Relaxed structures: SrRhPdP2

Films of SrRhPdP2 with (100) faces were cut to different thicknesses. Each has the bulk's composition, and bare surfaces. The in-plane lattice was held at the bulk's, and all atoms relaxed.

SrRhPdP2 (I-4m2), relaxed in r2SCAN+rVV10:
{"group": "I-4m2", "cell": {"a": 4.153, "c": 9.772}, "sites": [["P", "4e", 0, 0, 0.3848], ["Pd", "2c", 0, 0.5, 0.25], ["Rh", "2d", 0, 0.5, 0.75], ["Sr", "2a", 0, 0, 0]]}

The (100) surface of SrRhPdP2 (I-4m2), 4.1 Å film, relaxed in r2SCAN:
10
Lattice="4.1732 0 0 0 9.791 0 0 0 15.0633" pbc="T T F"
Sr 2.087 5.201 6.294
P 2.087 1.037 6.36
Pd 0 2.088 6.379
P 2.087 8.532 6.75
Rh 0 7.619 7.093
Rh 2.087 2.723 7.97
P 0 3.637 8.313
P 0 5.933 8.703
Pd 2.087 6.984 8.685
Sr 0 0.306 8.769

The (100) surface of SrRhPdP2 (I-4m2), 4.1 Å film, relaxed in PBEsol:
10
Lattice="4.1271 0 0 0 9.7482 0 0 0 15.0633" pbc="T T F"
Sr 2.064 5.158 6.308
P 2.064 1.036 6.368
Pd 0 2.093 6.393
P 2.064 8.502 6.73
Rh 0 7.581 7.067
Rh 2.064 2.707 7.997
P 0 3.628 8.333
P 0 5.91 8.695
Pd 2.064 6.967 8.67
Sr 0 0.284 8.755

The (100) surface of SrRhPdP2 (I-4m2), 4.1 Å film, relaxed in r2SCAN+rVV10:
10
Lattice="4.1536 0 0 0 9.771 0 0 0 15.0633" pbc="T T F"
Sr 2.077 5.173 6.29
P 2.077 1.039 6.364
Pd 0 2.099 6.391
P 2.077 8.519 6.725
Rh 0 7.598 7.069
Rh 2.077 2.712 7.994
P 0 3.633 8.338
P 0 5.925 8.699
Pd 2.077 6.985 8.672
Sr 0 0.287 8.773

The (100) surface of SrRhPdP2 (I-4m2), 6.2 Å film, relaxed in r2SCAN:
15
Lattice="4.1732 0 0 0 9.791 0 0 0 17.1266" pbc="T T F"
Sr 2.087 4.975 6.288
P 2.087 8.567 6.328
P 2.087 1.121 6.401
Pd 0 2.241 6.718
Rh 0 7.523 6.722
Rh 2.087 2.64 8.563
P 0 3.743 8.563
P 0 6.115 8.563
Pd 2.087 7.213 8.563
Sr 0 9.764 8.563
Pd 0 2.241 10.409
Rh 0 7.523 10.404
P 2.087 1.121 10.726
Sr 2.087 4.975 10.839
P 2.087 8.567 10.799

The (100) surface of SrRhPdP2 (I-4m2), 6.2 Å film, relaxed in PBEsol:
15
Lattice="4.1271 0 0 0 9.7482 0 0 0 17.1266" pbc="T T F"
Sr 2.064 4.951 6.315
P 2.064 8.53 6.346
P 2.064 1.128 6.427
Pd 0 2.239 6.72
Rh 0 7.488 6.729
Rh 2.064 2.594 8.563
P 0 3.718 8.563
P 0 6.081 8.563
Pd 2.064 7.2 8.563
Sr 0 9.722 8.563
Pd 0 2.239 10.406
Rh 0 7.488 10.397
P 2.064 1.128 10.7
Sr 2.064 4.951 10.812
P 2.064 8.53 10.781

The (100) surface of SrRhPdP2 (I-4m2), 6.2 Å film, relaxed in r2SCAN+rVV10:
15
Lattice="4.1536 0 0 0 9.771 0 0 0 17.1266" pbc="T T F"
Sr 2.077 4.961 6.285
P 2.077 8.552 6.329
P 2.077 1.118 6.401
Pd 0 2.24 6.722
Rh 0 7.505 6.726
Rh 2.077 2.635 8.563
P 0 3.743 8.563
P 0 6.093 8.563
Pd 2.077 7.198 8.563
Sr 0 9.745 8.563
Pd 0 2.24 10.405
Rh 0 7.505 10.401
P 2.077 1.118 10.726
Sr 2.077 4.961 10.842
P 2.077 8.552 10.798

The (100) surface of SrRhPdP2 (I-4m2), 8.3 Å film, relaxed in r2SCAN:
20
Lattice="4.1732 0 0 0 9.791 0 0 0 19.1899" pbc="T T F"
Sr 2.087 5.057 6.293
P 2.087 1.062 6.405
P 2.087 8.548 6.389
Pd 0 2.167 6.616
Rh 0 7.547 6.773
Rh 2.087 2.576 8.403
P 0 3.745 8.408
P 0 6.084 8.541
Sr 0 9.772 8.614
Pd 2.087 7.292 8.651
Pd 0 2.397 10.538
P 2.087 1.189 10.648
Sr 2.087 4.876 10.576
Rh 0 7.471 10.787
P 2.087 8.641 10.782
Rh 2.087 2.652 12.417
Pd 2.087 7.063 12.574
P 0 3.653 12.8
P 0 5.957 12.784
Sr 0 0.161 12.897

The (100) surface of SrRhPdP2 (I-4m2), 8.3 Å film, relaxed in PBEsol:
20
Lattice="4.1271 0 0 0 9.7482 0 0 0 19.1899" pbc="T T F"
Sr 2.064 5.023 6.338
P 2.064 1.069 6.437
P 2.064 8.513 6.412
Pd 0 2.171 6.649
Rh 0 7.507 6.793
P 0 3.728 8.431
Rh 2.064 2.528 8.463
P 0 6.068 8.577
Sr 0 9.729 8.618
Pd 2.064 7.279 8.655
Pd 0 2.405 10.535
P 2.064 1.194 10.613
Sr 2.064 4.855 10.572
Rh 0 7.402 10.727
P 2.064 8.602 10.759
Rh 2.064 2.633 12.397
Pd 2.064 7.045 12.541
P 0 3.639 12.778
P 0 5.943 12.753
Sr 0 0.149 12.852

The (100) surface of SrRhPdP2 (I-4m2), 8.3 Å film, relaxed in r2SCAN+rVV10:
20
Lattice="4.1536 0 0 0 9.771 0 0 0 19.1899" pbc="T T F"
Sr 2.077 5.037 6.298
P 2.077 1.062 6.411
P 2.077 8.533 6.389
Pd 0 2.174 6.632
Rh 0 7.527 6.779
Rh 2.077 2.56 8.431
P 0 3.745 8.422
P 0 6.069 8.552
Sr 0 9.752 8.611
Pd 2.077 7.281 8.653
Pd 0 2.395 10.536
P 2.077 1.184 10.638
Sr 2.077 4.866 10.579
Rh 0 7.446 10.759
P 2.077 8.63 10.768
Rh 2.077 2.642 12.411
Pd 2.077 7.059 12.558
P 0 3.648 12.801
P 0 5.948 12.779
Sr 0 0.151 12.892
